YScO2H2 (P-4m2)

YScO2H2 was modelled from LaOH (F-43m) by making a 2 + 2 superlattice of La and Y (001) planes, then replacing La by Sc.

Our DFT code relaxed the cell in r2SCAN, with our DFT code's soft PAW datasets, plane waves to 500 eV, Gaussian smearing of 0.02 eV. That geometry also served for the hybrid HSE06 (our DFT code). A copy was also relaxed with PBEsol (our DFT code).

Computing times, on virtual CPUs of a shared AMD EPYC server
Method | k-points | One run
r2SCAN (our DFT code) | 7×7×3 | 30 s on 1 CPU
PBEsol (our DFT code) | 7×7×3 | 16 s on 1 CPU
r2SCAN (our DFT code, second run) | 7×7×3 | 17 s on 1 CPU
MS1 (VASP) | 7×7×3 | not given
DD-RSH-CAM (our DFT code) | 4×4×2 | 58 s on 1 CPU
HSE06 (our DFT code) | 4×4×2 | 47 s on 1 CPU
RPA@r2SCAN (VASP) | n/a | not given
One run is the wall time to compute the 12-atom cell from scratch, at fixed geometry with those k-points, plus any analysis of its bands, orbitals and charges, which differs between methods. One run of DD-RSH-CAM (our DFT code) leaves out the run for its permittivity. Semilocal runs correct the energies, forces and stresses of HSE06 (our DFT code) for a coarse k-mesh, and a single run's time leaves them out. The RPA's time for a cell covers about twenty starts of its program, on the primitive cell and several k-meshes, which count as one run.

The HSE06 k-mesh is coarse, which can put its gap about 0.05 eV off.

The crystal is tetragonal (P-4m2). Its primitive cell in JSON:
{"lattice_angstrom": [[3.5937, 0.0, 0.0], [0.0, 3.5937, 0.0], [0.0, 0.0, 10.2061]], "species": ["H", "H", "H", "H", "O", "O", "O", "O", "Y", "Y", "Sc", "Sc"], "fractional": [[0.0, 0.5, 0.125], [0.0, 0.5, 0.625], [0.5, 0.0, 0.3854], [0.5, 0.0, 0.8646], [0.5, 0.0, 0.125], [0.5, 0.0, 0.625], [0.0, 0.5, 0.3922], [0.0, 0.5, 0.8578], [0.0, 0.0, 0.9922], [0.5, 0.5, 0.2578], [0.0, 0.0, 0.5081], [0.5, 0.5, 0.7419]]}

Property | Method and value
Band gap (eV) | r2SCAN gives 3.46, HSE06 gives 4.41, PBEsol gives 2.93
Formation energy (eV/atom) | r2SCAN gives −2.427, PBEsol gives −2.287
Volume per atom (Å³) | r2SCAN gives 10.98, PBEsol gives 10.77
Mean static permittivity | r2SCAN gives 20.1, PBEsol gives 20.9
Bulk modulus (GPa) | PBEsol gives 145

In r2SCAN the gap is indirect; the valence edge is mainly O p and H s; the conduction edge is mainly Sc d.

At 0 K, r2SCAN finds no imaginary vibration at the zone centre. The RPA's numerical error is about 5 meV per atom in a crystal with a clear gap and 15 in one without, or at times three times that, so it doesn't resolve smaller differences. In RPA@r2SCAN (VASP), at the r2SCAN geometry, this crystal's formation energy from the elements is −2.418 eV/atom.